Relaxed structures: TiSi4C5

In TiSi4C5, every Ti atom was replaced by Nb, Ta or W. Each began in the structure of TiSi4C5, and the atoms and the lattice relaxed within its symmetry.

TaSi4C5 (R3m), relaxed in PBEsol (VASP):
{"group": "R3m", "cell": {"a": 3.122, "c": 39.36}, "sites": [["C", "3a", 0, 0, 0.1396], ["C", "3a", 0, 0, 0.3944], ["C", "3a", 0, 0, 0.6001], ["C", "3a", 0, 0, 0.8697], ["C", "3a", 0, 0, 0.9974], ["Si", "3a", 0, 0, 0.0459], ["Si", "3a", 0, 0, 0.1876], ["Si", "3a", 0, 0, 0.6485], ["Si", "3a", 0, 0, 0.918], ["Ta", "3a", 0, 0, 0.4488]]}
